Relaxed structures: Ti2TaBi

Films of Ti2TaBi with (110) faces were cut to different thicknesses. Each has the bulk's composition, and bare surfaces. The in-plane lattice was held at the bulk's, and all atoms relaxed.

Ti2TaBi (P4/mmm), relaxed in PBEsol:
{"group": "P4/mmm", "cell": {"a": 3.471, "c": 6.093}, "sites": [["Bi", "1d", 0.5, 0.5, 0.5], ["Ta", "1c", 0.5, 0.5, 0], ["Ti", "2g", 0, 0, 0.2347]]}

The (110) surface of Ti2TaBi (P4/mmm), 4.9 Å film, relaxed in r2SCAN:
8
Lattice="6.1247 0 0 0 4.9557 0 0 0 15.4538" pbc="T T F"
Bi 3.062 0 5.993
Ta 0 0 6.571
Ti 1.475 2.478 6.75
Ti 4.65 2.478 6.75
Ti 1.475 0 8.703
Ti 4.65 0 8.703
Ta 0 2.478 8.882
Bi 3.062 2.478 9.461

The (110) surface of Ti2TaBi (P4/mmm), 4.9 Å film, relaxed in PBEsol:
8
Lattice="6.0926 0 0 0 4.9091 0 0 0 15.4538" pbc="T T F"
Bi 3.046 0 6.048
Ta 0 0 6.611
Ti 1.455 2.455 6.712
Ti 4.637 2.455 6.712
Ti 1.455 0 8.742
Ti 4.637 0 8.742
Ta 0 2.455 8.843
Bi 3.046 2.455 9.406

The (110) surface of Ti2TaBi (P4/mmm), 7.4 Å film, relaxed in r2SCAN:
12
Lattice="6.1247 0 0 0 4.9557 0 0 0 17.9077" pbc="T T F"
Bi 3.062 0 6.004
Ti 1.4 2.478 6.587
Ti 4.725 2.478 6.587
Ta 0 0 6.699
Ti 1.491 0 8.954
Ti 4.634 0 8.954
Ta 0 2.478 8.954
Bi 3.062 2.478 8.954
Ta 0 0 11.209
Ti 1.4 2.478 11.32
Ti 4.725 2.478 11.32
Bi 3.062 0 11.904

The (110) surface of Ti2TaBi (P4/mmm), 7.4 Å film, relaxed in PBEsol:
12
Lattice="6.0926 0 0 0 4.9091 0 0 0 17.9077" pbc="T T F"
Bi 3.046 0 6.047
Ti 1.393 2.455 6.618
Ti 4.699 2.455 6.618
Ta 0 0 6.718
Ti 1.482 0 8.954
Ti 4.61 0 8.954
Ta 0 2.455 8.954
Bi 3.046 2.455 8.954
Ta 0 0 11.19
Ti 1.393 2.455 11.29
Ti 4.699 2.455 11.29
Bi 3.046 0 11.86

The (110) surface of Ti2TaBi (P4/mmm), 9.8 Å film, relaxed in r2SCAN:
16
Lattice="6.1247 0 0 0 4.9557 0 0 0 20.3615" pbc="T T F"
Bi 3.062 0 5.993
Ti 1.392 2.478 6.586
Ti 4.732 2.478 6.586
Ta 0 0 6.687
Ti 1.485 0 8.908
Ti 4.64 0 8.908
Bi 3.062 2.478 8.934
Ta 0 2.478 8.999
Ta 0 0 11.363
Bi 3.062 0 11.427
Ti 1.485 2.478 11.454
Ti 4.64 2.478 11.454
Ta 0 2.478 13.675
Ti 1.392 0 13.776
Ti 4.732 0 13.776
Bi 3.062 2.478 14.368

The (110) surface of Ti2TaBi (P4/mmm), 9.8 Å film, relaxed in PBEsol:
16
Lattice="6.0926 0 0 0 4.9091 0 0 0 20.3615" pbc="T T F"
Bi 3.046 0 6.043
Ti 1.387 2.455 6.626
Ti 4.706 2.455 6.626
Ta 0 0 6.713
Ti 1.473 0 8.914
Ti 4.62 0 8.914
Ta 0 2.455 9.016
Bi 3.046 2.455 8.95
Ta 0 0 11.346
Bi 3.046 0 11.411
Ti 1.473 2.455 11.447
Ti 4.62 2.455 11.447
Ta 0 2.455 13.648
Ti 1.387 0 13.735
Ti 4.706 0 13.735
Bi 3.046 2.455 14.319

The (110) surface of Ti2TaBi (P4/mmm), 12.3 Å film, relaxed in r2SCAN:
20
Lattice="6.1247 0 0 0 4.9557 0 0 0 22.8153" pbc="T T F"
Bi 3.062 0 5.985
Ti 1.389 2.478 6.572
Ti 4.736 2.478 6.572
Ta 0 0 6.68
Ti 1.48 0 8.896
Ti 4.645 0 8.896
Bi 3.062 2.478 8.915
Ta 0 2.478 8.983
Ta 0 0 11.408
Bi 3.062 0 11.408
Ti 1.466 2.478 11.408
Ti 4.659 2.478 11.408
Ta 0 2.478 13.833
Ti 1.48 0 13.919
Ti 4.645 0 13.919
Bi 3.062 2.478 13.9
Ta 0 0 16.135
Ti 1.389 2.478 16.243
Ti 4.736 2.478 16.243
Bi 3.062 0 16.83

The (110) surface of Ti2TaBi (P4/mmm), 12.3 Å film, relaxed in PBEsol:
20
Lattice="6.0926 0 0 0 4.9091 0 0 0 22.8153" pbc="T T F"
Bi 3.046 0 6.051
Ti 1.383 2.455 6.625
Ti 4.709 2.455 6.625
Ta 0 0 6.717
Ti 1.467 0 8.916
Ti 4.625 0 8.916
Bi 3.046 2.455 8.943
Ta 0 2.455 9.009
Ta 0 0 11.408
Bi 3.046 0 11.408
Ti 1.448 2.455 11.408
Ti 4.644 2.455 11.408
Ta 0 2.455 13.807
Ti 1.467 0 13.899
Ti 4.625 0 13.899
Bi 3.046 2.455 13.873
Ta 0 0 16.099
Ti 1.383 2.455 16.191
Ti 4.709 2.455 16.191
Bi 3.046 0 16.764
